Relaxed structures: Sr2CuB2O6

One point defect at a time was put into Sr2CuB2O6: O vacancy (site 1 of 3); O vacancy (site 2 of 3); Cu-on-Sr antisite. The perfect cell has 44 atoms. Its lattice was held, and the atoms relaxed.

Sr2CuB2O6 (P21/c), spin-polarized, relaxed in PBEsol:
{"group": "P2_1/c", "cell": {"a": 5.738, "b": 8.774, "c": 5.972, "beta": 116.85}, "sites": [["B", "4e", 0.1979, 0.7487, 0.3396], ["Cu", "2a", 0, 0, 0], ["O", "4e", 0.0359, 0.1884, 0.1848], ["O", "4e", 0.2104, 0.5922, 0.8201], ["O", "4e", 0.4116, 0.6623, 0.3836], ["Sr", "4e", 0.3308, 0.1051, 0.6624]]}

Sr2CuB2O6 (P21/c), spin-polarized, relaxed in r2SCAN:
{"group": "P2_1/c", "cell": {"a": 5.728, "b": 8.822, "c": 6.011, "beta": 116.65}, "sites": [["B", "4e", 0.1971, 0.7481, 0.3396], ["Cu", "2a", 0, 0, 0], ["O", "4e", 0.0354, 0.1865, 0.1852], ["O", "4e", 0.2058, 0.5941, 0.8186], ["O", "4e", 0.4115, 0.6632, 0.3846], ["Sr", "4e", 0.3288, 0.1047, 0.6614]]}

A neutral O vacancy (site 1 of 3) in Sr2CuB2O6 (P21/c), 44-atom cell, spin-polarized, relaxed in PBEsol:
43
Lattice="3.0149 0 5.3434 0 8.7743 0 -8.4617 0 5.2869" pbc="T T T"
O -0.325 7.104 1.013
O -0.973 2.746 1.482
O 0.433 0.828 1.709
B 0.271 2.231 1.753
Cu -1.725 4.34 2.545
O -4.042 5.977 3.233
O 1.689 5.87 3.332
B -2.745 6.034 3.374
Sr 0.208 8.001 3.547
O -1.743 6.666 3.903
O -2.492 1.435 4.14
O -6.805 3.584 4.336
O -1.538 3.632 4.286
B -1.358 2.226 4.356
Sr 1.54 3.536 4.446
B -6.943 2.195 4.466
Sr -4.21 3.356 4.505
O -0.139 1.69 4.632
O -5.849 1.435 4.756
Cu -8.435 0.002 5.325
Cu -2.784 0 5.313
O -5.54 7.297 5.929
O 0.341 7.543 6.006
Sr -1.427 5.437 6.148
O -4.377 5.221 6.226
Sr -7.044 5.291 6.194
B -4.376 6.631 6.176
B 1.377 6.685 6.226
O 1.111 5.301 6.297
O -3.174 7.279 6.393
Sr 0.204 1.074 6.994
O -3.741 2.738 6.986
Sr -5.466 0.922 7.107
B -2.436 2.281 7.215
O -2.221 0.924 7.263
O -7.093 2.989 7.346
O -1.395 3.168 7.37
Cu -4.082 4.385 7.951
B -5.631 6.579 8.835
O -4.372 6.017 8.945
Sr -2.713 7.929 8.892
O -5.685 7.98 8.946
O -5.193 1.66 9.645

A neutral O vacancy (site 1 of 3) in Sr2CuB2O6 (P21/c), 44-atom cell, spin-polarized, relaxed in r2SCAN:
43
Lattice="3.0069 0 5.3858 0 8.8219 0 -8.4483 0 5.3338" pbc="T T T"
O -0.33 7.165 1.027
O -0.952 2.777 1.486
O 0.417 0.845 1.714
B 0.279 2.247 1.763
Cu -1.707 4.37 2.572
O -4.042 5.993 3.266
O 1.686 5.908 3.353
B -2.756 6.071 3.415
Sr 0.204 8.054 3.573
O -1.754 6.693 3.933
O -2.477 1.45 4.175
O -1.512 3.638 4.316
B -1.345 2.235 4.393
O -6.822 3.583 4.361
B -6.943 2.198 4.502
Sr -4.208 3.378 4.549
Sr 1.536 3.559 4.481
O -0.137 1.689 4.675
O -5.85 1.449 4.804
Cu -2.787 0.005 5.349
Cu -8.418 0.002 5.373
O -5.539 7.326 5.975
O 0.333 7.57 6.06
Sr -7.058 5.311 6.245
Sr -1.427 5.467 6.195
B -4.375 6.67 6.228
O -4.36 5.265 6.288
B 1.375 6.726 6.281
O 1.134 5.343 6.359
O -3.185 7.332 6.445
O -3.732 2.772 7.037
Sr 0.212 1.082 7.056
Sr -5.441 0.918 7.168
O -2.238 0.947 7.325
B -2.437 2.301 7.272
O -7.071 2.992 7.409
O -1.395 3.18 7.432
Cu -4.083 4.407 8.016
B -5.622 6.608 8.91
O -4.374 6.032 9.02
O -5.661 8.004 9.033
Sr -2.719 7.976 8.963
O -5.189 1.647 9.721

A neutral O vacancy (site 2 of 3) in Sr2CuB2O6 (P21/c), 44-atom cell, spin-polarized, relaxed in PBEsol:
43
Lattice="3.0149 0 5.3434 0 8.7743 0 -8.4617 0 5.2869" pbc="T T T"
Cu 0.017 0.158 0.103
B -1.428 6.669 0.945
O -1.269 5.27 0.955
O -0.277 7.446 1.196
O -1.118 2.394 1.42
B 0.129 2.074 1.53
Cu -1.236 4.523 2.71
O 1.673 5.715 3.236
O -4.065 5.822 3.267
B -3.003 6.631 3.577
O -3.224 8.019 3.6
Sr 0.093 7.812 3.668
O -1.742 6.181 3.877
O -2.44 1.71 4.261
O -0.938 3.569 4.328
B -1.149 2.185 4.406
Sr 1.555 3.411 4.407
Sr -4.135 3.534 4.415
O -6.706 3.611 4.391
B -6.786 2.215 4.483
O -0.088 1.352 4.647
O -5.674 1.462 4.683
Cu -2.773 0.045 5.275
O -5.426 7.337 5.873
O 0.382 7.244 6.034
Sr -7.06 5.451 6.089
Sr -1.256 5.323 6.207
B -4.314 6.59 6.164
O -4.449 5.205 6.282
O -3.067 7.153 6.348
O -2.51 0.843 7.021
O -3.834 2.791 7.024
Sr -5.304 0.781 7.052
Sr 0.027 0.87 7.121
B -2.568 2.245 7.127
O -7.162 2.357 7.29
O -1.437 2.974 7.326
Cu -4.097 4.421 8.009
B -5.727 6.555 8.771
Sr -2.697 7.857 8.846
O -5.89 7.928 8.854
O -4.441 6.056 8.981
O -5.048 1.661 9.705

A neutral Cu-on-Sr antisite in Sr2CuB2O6 (P21/c), 44-atom cell, spin-polarized, relaxed in PBEsol:
44
Lattice="3.0149 0 5.3434 0 8.7743 0 -8.4617 0 5.2869" pbc="T T T"
B -1.382 6.5 0.882
O -0.038 6.913 0.958
O 0.246 0.706 1.725
O -1.047 2.702 1.734
Sr -2.806 0.95 1.82
B 0.205 2.115 1.888
Cu -1.275 4.364 2.692
O -4.002 5.821 3.249
O 1.696 5.809 3.231
B -2.893 6.57 3.51
Sr 0.131 7.856 3.603
O -3.029 7.968 3.596
O -1.618 6.038 3.668
O -2.462 1.717 4.36
B -6.936 2.147 4.397
Sr -4.373 3.528 4.43
O -0.93 3.561 4.386
B -1.155 2.178 4.501
Sr 1.69 3.472 4.506
O -5.806 1.432 4.664
O -0.105 1.354 4.768
Cu -2.767 0.003 5.291
Cu -8.412 8.683 5.302
O -5.412 7.528 5.868
O 0.638 7.403 5.993
B -4.406 6.633 6.123
Sr -1.179 5.266 6.186
O -3.082 6.989 6.219
O -4.871 5.308 6.274
O 1.316 5.155 6.353
Cu -6.785 6 6.474
O -3.82 2.818 6.832
O -2.529 0.812 7.001
Sr -5.547 0.968 7.103
B -2.578 2.224 7.051
O -1.457 2.94 7.335
O -7.132 2.779 7.493
Cu -4.217 4.386 7.871
O -4.366 6.026 8.814
B -5.629 6.552 8.771
Sr -2.655 7.836 8.794
O -5.75 7.937 8.924
O -3.861 3.522 9.519
O -5.181 1.566 9.681

A neutral Cu-on-Sr antisite in Sr2CuB2O6 (P21/c), 44-atom cell, spin-polarized, relaxed in r2SCAN:
44
Lattice="3.0069 0 5.3858 0 8.8219 0 -8.4483 0 5.3338" pbc="T T T"
B -1.355 6.534 0.893
O -0.011 6.945 0.988
O 0.24 0.726 1.736
O -1.043 2.724 1.739
Sr -2.791 0.955 1.838
B 0.199 2.133 1.898
Cu -1.268 4.388 2.713
O 1.708 5.851 3.199
O -3.99 5.865 3.272
B -2.883 6.608 3.541
Sr 0.126 7.909 3.628
O -3.014 8.003 3.635
O -1.62 6.068 3.707
O -2.461 1.714 4.391
B -6.923 2.15 4.443
O -0.956 3.568 4.425
B -1.163 2.188 4.54
Sr -4.351 3.547 4.467
Sr 1.687 3.479 4.553
O -5.795 1.437 4.708
O -0.115 1.367 4.807
Cu -2.777 0.012 5.33
Cu -8.388 8.729 5.354
O -5.44 7.555 5.908
O 0.679 7.452 6.039
Sr -1.181 5.289 6.232
B -4.425 6.676 6.168
O -4.888 5.355 6.341
O -3.112 7.039 6.274
O 1.334 5.199 6.397
Cu -6.77 6.011 6.502
O -3.808 2.861 6.884
O -2.561 0.834 7.047
B -2.584 2.244 7.108
Sr -5.532 0.982 7.171
O -1.459 2.942 7.399
O -7.13 2.8 7.552
Cu -4.22 4.407 7.959
B -5.609 6.582 8.848
O -4.365 6.033 8.94
Sr -2.667 7.887 8.851
O -5.723 7.959 9.01
O -3.866 3.519 9.609
O -5.166 1.557 9.761
